Relaxed structures: InGa3Se3S

Biaxial strain was applied to InGa3Se3S in the (0001) plane. Positive strain is tensile. Indices refer to the conventional cell of the ordered crystal (P3m1). The atoms and the rest of the lattice relaxed, so that the only stress is the imposed one.

InGa3Se3S (P3m1), -0.8% biaxial strain in the (0001) plane, relaxed in PBE+D3(BJ) (VASP):
{"group": "P3m1", "cell": {"a": 3.757, "c": 16.061}, "sites": [["Ga", "1a", 0, 0, 0.0892], ["Ga", "1c", "2/3", "1/3", 0.4173], ["Ga", "1c", "2/3", "1/3", 0.5698], ["In", "1a", 0, 0, 0.9264], ["S", "1b", "1/3", "2/3", 0.3542], ["Se", "1b", "1/3", "2/3", 0.6434], ["Se", "1c", "2/3", "1/3", 0.1631], ["Se", "1c", "2/3", "1/3", 0.8366]]}

InGa3Se3S (P3m1), -1.6% biaxial strain in the (0001) plane, relaxed in PBE+D3(BJ) (VASP):
{"group": "P3m1", "cell": {"a": 3.727, "c": 16.142}, "sites": [["Ga", "1a", 0, 0, 0.0886], ["Ga", "1c", "2/3", "1/3", 0.4179], ["Ga", "1c", "2/3", "1/3", 0.5695], ["In", "1a", 0, 0, 0.9268], ["S", "1b", "1/3", "2/3", 0.3542], ["Se", "1b", "1/3", "2/3", 0.6436], ["Se", "1c", "2/3", "1/3", 0.163], ["Se", "1c", "2/3", "1/3", 0.8364]]}

InGa3Se3S (P3m1), -2.4% biaxial strain in the (0001) plane, relaxed in PBE+D3(BJ) (VASP):
{"group": "P3m1", "cell": {"a": 3.697, "c": 16.219}, "sites": [["Ga", "1a", 0, 0, 0.0882], ["Ga", "1c", "2/3", "1/3", 0.4184], ["Ga", "1c", "2/3", "1/3", 0.5692], ["In", "1a", 0, 0, 0.9272], ["S", "1b", "1/3", "2/3", 0.354], ["Se", "1b", "1/3", "2/3", 0.6438], ["Se", "1c", "2/3", "1/3", 0.163], ["Se", "1c", "2/3", "1/3", 0.8362]]}

InGa3Se3S (P3m1), -2.4% biaxial strain in the (0001) plane, other dimensions held, relaxed in PBE+D3(BJ) (VASP):
{"group": "P3m1", "cell": {"a": 3.697, "c": 15.974}, "sites": [["Ga", "1a", 0, 0, 0.0895], ["Ga", "1c", "2/3", "1/3", 0.4172], ["Ga", "1c", "2/3", "1/3", 0.5698], ["In", "1a", 0, 0, 0.9265], ["S", "1b", "1/3", "2/3", 0.3522], ["Se", "1b", "1/3", "2/3", 0.6454], ["Se", "1c", "2/3", "1/3", 0.1651], ["Se", "1c", "2/3", "1/3", 0.8344]]}
